Relaxed structures: BiGaO3

Films of BiGaO3 with (11-20) faces were cut to different thicknesses. Each has the bulk's composition, and bare surfaces. Indices refer to the conventional cell of the ordered crystal (R3c). The in-plane lattice was held at the bulk's, and all atoms relaxed.

The (11-20) surface of BiGaO3 (R3c), 5.5 Å film, relaxed in PBEsol (Quantum ESPRESSO):
20
Lattice="7.8316 0.0026 0 -0.0538 5.5559 0 0 0 18.3076" pbc="T T F"
O 7.63 1.352 6.909
Bi 1.71 0.352 6.977
O 3.971 4.065 6.988
Bi 5.735 5.223 7.604
O 1.958 2.316 7.803
Ga 0.105 2.669 8.22
Ga 3.742 2.776 8.22
O 0.437 4.618 8.311
O 3.949 0.86 8.35
O 6.085 3.075 8.56
O 6.112 0.297 9.748
O 0.464 1.84 9.997
O 3.922 3.638 9.957
Ga 0.078 5.447 10.087
Ga 3.715 5.553 10.088
O 1.931 5.094 10.505
Bi 5.762 2.445 10.704
O 3.997 1.287 11.32
Bi 1.683 3.13 11.331
O 7.603 4.13 11.399

The (11-20) surface of BiGaO3 (R3c), 8.3 Å film, relaxed in PBEsol (Quantum ESPRESSO):
30
Lattice="7.8316 0.0026 0 -0.0538 5.5559 0 0 0 21.07" pbc="T T F"
O 7.808 1.267 6.621
O 4.018 4.786 6.774
O 2.368 2.432 7.169
Bi 1.896 0.397 7.479
Ga 3.896 3.212 7.732
Bi 5.636 0.276 7.835
Ga 7.691 2.587 7.84
O 5.734 2.628 7.923
O 0.483 3.985 8.889
O 3.781 0.941 8.991
O 0.461 1.257 9.247
O 3.708 3.713 9.57
O 5.872 5.169 10.047
Bi 1.673 2.872 10.475
Ga 7.745 5.436 10.513
Bi 5.589 2.873 10.595
Ga 3.83 5.435 10.557
O 1.956 5.168 11.023
O 7.624 3.715 11.5
O 4.377 1.259 11.823
O 7.697 0.943 12.079
O 4.399 3.987 12.181
O 1.819 2.626 13.147
Bi 1.72 0.275 13.235
Ga 3.775 2.586 13.229
Ga -0.019 3.211 13.338
Bi 5.812 0.399 13.591
O 6.284 2.433 13.901
O 0.102 4.785 14.296
O 3.892 1.265 14.449

The (11-20) surface of BiGaO3 (R3c), 11.0 Å film, relaxed in PBEsol (Quantum ESPRESSO):
40
Lattice="7.8316 0.0026 0 -0.0538 5.5559 0 0 0 23.8323" pbc="T T F"
O 7.816 1.26 6.661
O 4.018 4.871 6.737
O 2.357 2.467 7.167
Bi 1.914 0.427 7.528
Ga 3.901 3.273 7.655
Bi 5.668 0.314 7.842
O 5.728 2.648 7.849
Ga 7.703 2.62 7.843
O 0.434 4.038 8.873
O 3.818 1.01 9.01
O 0.415 1.319 9.304
O 3.744 3.79 9.48
O 5.932 5.206 10.091
Bi 1.72 2.916 10.471
Bi 5.599 2.938 10.513
Ga -0.041 5.448 10.548
Ga 3.787 5.469 10.533
O 1.907 5.201 10.956
O 7.63 3.667 11.595
O 4.371 1.285 11.829
O 4.344 4.063 12.003
O 7.657 0.889 12.237
O 1.933 2.423 12.876
Bi 5.626 0.16 13.319
Ga -0.014 2.67 13.285
Ga 3.814 2.691 13.299
Bi 1.747 0.138 13.362
O 5.959 2.428 13.741
O 3.77 1.012 14.352
O 0.388 4.097 14.528
O 3.791 3.788 14.822
O 0.461 1.26 14.959
Bi 5.641 3.092 15.991
O 5.701 5.426 15.983
Ga 7.676 5.398 15.989
Ga 3.928 0.495 16.177
Bi 1.887 3.205 16.305
O 2.33 5.245 16.666
O 4.045 2.093 17.095
O 7.789 4.038 17.171
